Crystal record: Ag5BiS4 (Cmc21)

Ag5BiS4 was modelled from Ag5SbS4 (Cmc21) by replacing Sb by Bi.

Structure relaxed by PBEsol in the program VASP. Also run on that structure: the hybrid HSEsol (VASP) and TPSS (VASP). Relaxed separately: the machine-learned potential MACE-MPA-0.

Computing times, on virtual CPUs of a shared server
Method | k-points | One run
PBEsol (VASP) | 3×3×3 | 4.5 min on 2 CPUs
TPSS (VASP) | 3×3×3 | 4.3 min on 8 CPUs
HSEsol (VASP) | 2×2×2 | 9.9 min on 16 CPUs
MACE-MPA-0 | n/a | under 1 s on 1 CPU
One run is the wall time to compute the 20-atom cell from scratch, at fixed geometry with those k-points, plus any analysis of its bands, orbitals and charges, which differs between methods.

Spin-orbit coupling is left out of the properties listed below, though the crystal holds Bi. The formation energy's elemental references include the S8 molecule. In PBEsol, the valence edge lies off the points of symmetry and was only roughly located, which at times puts the hole mass 10% or more off. A review of the runs doubts the harmonic-mean electron mass from WC (GPAW), as the result may have an error that comes from the set-up or the analysis.

{"space_group": "Cmc21 (No. 36)", "abc_angstrom": [7.803, 12.178, 8.474], "angles": [90, 90, 90], "sites": [["S", "8b", 0.2395, 0.2601, 0.2189], ["S", "4a", 0, 0.5128, 0.3001], ["S", "4a", 0, 0.0293, 0.4734], ["Ag", "8b", 0.1934, 0.0549, 0.1749], ["Ag", "8b", 0.321, 0.1228, 0.4876], ["Ag", "4a", 0, 0.1436, 0.8238], ["Bi", "4a", 0, 0.3146, 0.4145]]}

Bi has 3 S at 2.58 to 2.60 Å.

At 0 K, MACE-MPA-0 finds almost no stiffness against one strain.

Property | Method and value
Band gap (eV) | PBEsol gives 0.47, HSEsol gives 1.05, TPSS gives 0.57
Formation energy (eV/atom) | PBEsol gives −0.108, MACE-MPA-0 gives −0.116
Volume per atom (Å³) | PBEsol gives 20.13, MACE-MPA-0 gives 22.69
Harmonic-mean electron mass (m_e) | PBEsol gives 0.178
Harmonic-mean hole mass (m_e) | PBEsol gives 0.99

In PBEsol the gap is nearly direct; the valence edge is mainly Ag d and S p. Local-orbital WC in the program GPAW disagrees on the harmonic-mean electron mass, giving 0.289 m_e.